Tetragonal AuAlOSe from first principles

This crystal was modelled from AuAlSSe (Pmn21; itself made from GeSe by substitution) by replacing S by O.

PBEsol: plane-wave DFT (VASP), gave the structure
MACE-MPA-0: machine-learned potential, relaxed for itself

Computing times, on virtual CPUs of a shared server
Method | k-points | One run
PBEsol (VASP) | 10×4×10 | 2.2 min on 1 CPU
MACE-MPA-0 | n/a | under 1 s on 1 CPU
One run is the wall time to compute the 8-atom cell from scratch, at fixed geometry with those k-points, plus any analysis of its bands, orbitals and charges, which differs between methods.

An atom moved by 1.4 Å as the cell relaxed, so its bonds may not be those that it was built with. A machine-learned potential finds that this structure, once disturbed, distorts and gains at least 22 meV per atom. The density of states is a broadened average over interpolated bands, and can be 20% or more from the value at the Fermi level itself.

The crystal is tetragonal, P4/nmm (No. 129, origin choice 1), with a = 3.697 Å, c = 9.317 Å. Its sites are Al 2c (0, 1/2, 0.430); O 2b (0, 0, 1/2); Se 2c (0, 1/2, 0.177); Au 2c (1/2, 0, 0.184).

Property | PBEsol | MACE-MPA-0
Formation energy (eV/atom) | −1.282 | −1.320
Volume per atom (Å³) | 15.92 | 16.90
Density of states at E_F (states/eV per atom) | 0.13 | n/a

It has no band gap in PBEsol, and the states at the Fermi level are mainly Se p and Au d.

At 0 K, MACE-MPA-0 finds almost no stiffness against one strain.